Magnetic moments of TmNi4As2 (P42/mnm)

The starting structure is Materials Project mp-1104519.

VASP relaxed the atoms and the lattice in PBE, with PBE PAW potentials (Ni_pv, As, Tm_3), a 520 eV cutoff, Gaussian smearing of 0.1 eV and 4×4×7 k-points along the computed cell's own vectors. The spins are collinear and spin–orbit coupling is left out, so no moment has an orbital part. An atom's moment is the part within a sphere round it, so the atoms' moments needn't add up to the cell's.

Computing times, on virtual CPUs of a shared Intel Xeon server
Method | k-points | Work | Runs | Total CPU time
PBE (VASP) | 4×4×7 | 1 cell of 14 atoms, relaxed | 5 | 4.9 h
A total includes any relaxation, mostly from another method's geometry, and further runs for band edges, spin states, other properties or references, whose cells and meshes can differ.

The 4f electrons of Tm are frozen in the core, as in Tm³⁺, so no computed moment includes theirs. By Hund's rules the free ion has 7 μB, from spin and orbit together, and a crystal's field can lower that. The PBE formation energy is against the pure elements, each relaxed by the same method, and has no fitted corrections. In a test on known compounds, such values lay typically 0.05 eV per atom from measured enthalpies, and over 0.18 in one case of ten. It doesn't show whether the crystal is stable against other compounds.

Property | Method and value
Net spin moment of the 14-atom cell, without the 4f electrons of Tm | PBE gives 0.00 μB
Formation energy | PBE gives −0.621 eV/atom
Volume | PBE gives 13.93 Å³ per atom

In PBE the state given has no atom with a moment of 0.1 μB or more, and no gap or one of under 0.1 eV. Its spins started with sizes of 1.5 μB on Ni. The crystal was first relaxed from a start with parallel spins, and two other patterns of signs were then tried at that geometry. Both ended with much the same moments as the first. An order that wasn't tried may lie lower. The relaxation kept the symmetry of the atoms and their starting spins. Any distortions of under 0.02 Å were then averaged out.

The crystal is tetragonal, P42/mnm (No. 136), with a = 7.189 Å, c = 3.774 Å. These and the sites are of the conventional cell, and the computed one has 14 atoms.

Element | Site | Position | Spin moment in PBE, without the 4f electrons of Tm (μB)
Ni | 8i | 0.0889, 0.3455, 0 | 0.00
As | 4g | 0.2179, 0.7821, 0 | 0.00
Tm | 2b | 0, 0, 1/2 | 0.00